Sr2TiRuO6 (P4/mbm)

Sr2TiRuO6 was built from Sr2TiRuO6 (I4/m; itself made from SrRuO3 by substitution) by rearranging the Ti and Ru atoms into a pattern of space group P4/mbm.

The geometry is from PBE (VASP, 520 eV cutoff) under symmetry constraints. Values from the machine-learned potential MACE-MPA-0 follow a separate relaxation.

Computing times, on virtual CPUs of a shared server
Method | k-points | One run
PBE (VASP) | 6×6×4 | 3.6 min on 16 CPUs
TPSS (VASP) | 6×6×4 | 7.8 min on 16 CPUs
MACE-MPA-0 | n/a | under 1 s on 1 CPU
One run is the wall time to compute the 20-atom cell from scratch, at fixed geometry with those k-points, plus any analysis of its bands, orbitals and charges, which differs between methods.

PBE often misses the gap of magnetic compounds like this one. Bulk Sr2TiRuO6 (P4/mbm order) was computed with parallel spins. At its relaxed geometry under PBE, one antiparallel start ends about 35 meV per magnetic atom higher, and no other order was tried.

The crystal is tetragonal (P4/mbm). Its primitive cell in extended XYZ format, in Å:
20
Lattice="-5.5506 0 0 0 -5.5506 0 0 0 7.9772" pbc="T T T"
O -3.9 -1.14 3.989
O -1.282 -4.073 0
O -4.411 -3.915 3.989
O -1.477 -1.298 0
O -4.058 -4.268 0
O -1.125 -1.651 3.989
O -4.253 -1.493 0
O -1.635 -4.426 3.989
O -5.543 -0.008 1.967
O -2.768 -2.783 6.01
O -5.543 -0.008 6.01
O -2.768 -2.783 1.967
Ti -5.543 -0.008 0
Ti -2.768 -2.783 0
Ru -2.768 -2.783 3.989
Ru -5.543 -0.008 3.989
Sr -5.543 -2.783 1.942
Sr -2.768 -0.008 6.035
Sr -2.768 -0.008 1.942
Sr -5.543 -2.783 6.035

Formation energy (eV/atom): PBE gives −2.496, MACE-MPA-0 gives −2.613
Spin moment per atom (μB): PBE gives 0.18
Volume per atom (Å³): PBE gives 12.29, MACE-MPA-0 gives 12.41
Bulk modulus (GPa): MACE-MPA-0 gives 159

It has no band gap in PBE, and the states at the Fermi level are mainly Ru d and O p.

At 0 K, MACE-MPA-0 finds no imaginary vibration in a supercell of 80 atoms. In PBE another ordering, of space group I4/m, lies 8 meV/atom lower.